Hexagonal MnCN2 from first principles

This crystal was derived from CoCN2 (P63/mmc) by replacing Co by Mn.

Structure relaxed by r2SCAN in our DFT code. Also run on that structure: G0W0@HSE06 (VASP) and PBEsol+SOC (VASP). Relaxed separately: PBEsol (our DFT code).

Computing times, on virtual CPUs of a shared AMD EPYC server
Method | k-points | One run
r2SCAN (our DFT code) | 13×13×4 | 70 s on 1 CPU
PBEsol (our DFT code) | 13×13×4 | 44 s on 1 CPU
PBEsol+SOC (VASP) | 13×13×4 | not given
MS2 (VASP) | 13×13×4 | not given
r2SCAN-L (VASP) | 13×13×4 | not given
HSE06 (our DFT code) | 12×12×4 | 46 s on 8 CPUs
G0W0@HSE06 (VASP) | 6×6×2 | not given
evGW0@r2SCAN (VASP) | 6×6×2 | not given
RPA@r2SCAN (VASP) | n/a | not given
G0W0+BSE (VASP) | 12×12×3 | not given
PBEsol+DMFT (w2dynamics) | 18×18×6 | not given
One run is the wall time to compute the 8-atom cell from scratch, at fixed geometry with those k-points, plus any analysis of its bands, orbitals and charges, which differs between methods. The time of a method with +BSE in its name includes its semilocal bands and screening, but not the run whose gap it borrows. The RPA's time for a cell covers about twenty starts of its program, on the primitive cell and several k-meshes, which count as one run. DMFT's k-points and times are for primitive cells, which can have fewer atoms, and one run covers its bands and all the iterations of its loop.

The G0W0@HSE06 gap is rough, as its basis and k-mesh aren't fully converged. The formation energy's elemental references include diamond-cubic C and antiferromagnetic fcc Mn. Bulk MnCN2 was computed with parallel spins. At its relaxed geometry under PBEsol, the lower of two antiparallel starts ends about 200 meV per magnetic atom lower, so the moment, gap and stability given are not the ground state's.

Band gap (eV): r2SCAN gives 0.97, G0W0@HSE06 gives 3.66, PBEsol gives 0.00, PBEsol+SOC gives 0.00
Formation energy (eV/atom): r2SCAN gives −0.318, PBEsol gives 0.045
Spin moment per atom (μB): r2SCAN gives 1.25, PBEsol gives 1.23, PBEsol+SOC gives 1.25
Volume per atom (Å³): r2SCAN gives 11.56, PBEsol gives 11.13
Bulk modulus (GPa): r2SCAN gives 106, PBEsol gives 84
Harmonic-mean electron mass (m_e): r2SCAN gives 0.854
Harmonic-mean hole mass (m_e): r2SCAN gives 0.87
Shear modulus (GPa): r2SCAN gives 30, PBEsol gives 31

In r2SCAN the valence edge is mainly N p and Mn d; the conduction edge is mainly Mn d. The self-consistent evGW0@r2SCAN in the program VASP gives a band gap of 3.63 eV. LDA in the program VASP disagrees on the spin moment per atom, giving 0.50 μB. Dynamical mean-field theory (PBEsol+DMFT in w2dynamics; U = 6.8 eV and J = 0.76 eV on Mn d; a static U of 6 eV on N p) describes the paramagnet at 600 K. Such results depend on U and J, and a gap is typically 0.6 eV off. The paramagnet is an insulator, whose states are 50% Mn d just below the gap and 21% just above. It has a gap of about 3.1 eV and unscreened d moments of up to 4.8 μB. Excitons were added by the Bethe-Salpeter equation (G0W0+BSE, in VASP), on r2SCAN bands moved rigidly to the gap of G0W0@HSE06. In tests, such excitons' binding energies lay 10 to 90% above those of published calculations. The ions are held still. In a polar crystal their screening weakens the real binding, at times severalfold if it is well under 1 eV. In a magnet the binding energy is rough, and excitons that flip a spin are left out. The equation's k-mesh and limited bands can put its refractive index 5% off, or 10% near the absorption edge. Too narrow a borrowed gap puts the excitons too low by as much, and an index too high. In G0W0+BSE, the lowest direct exciton's binding energy is 0.51 eV and the mean refractive index at 589 nm is 2.03. The binding energy counts from the smallest direct gap, and that exciton is dark or weak.

At 0 K, PBEsol finds no imaginary vibration at the zone centre. The RPA's numerical error is about 5 meV per atom in a crystal with a clear gap and 15 in one without (40 in a magnetic metal), or at times three times that, so it doesn't resolve smaller differences. Its formation energies count from magnetic elements whose own energies can be 0.1 to 0.2 eV per atom off. In RPA@r2SCAN (VASP), at the r2SCAN geometry, this crystal's formation energy from the elements is −0.235 eV/atom.

Hexagonal, P63/mmc (No. 194), with a = 3.345 Å, c = 9.543 Å
C 2c (1/3, 2/3, 1/4)
N 4f (1/3, 2/3, 0.121)
Mn 2a (0, 0, 0)

Mn has 6 N at 2.25 Å.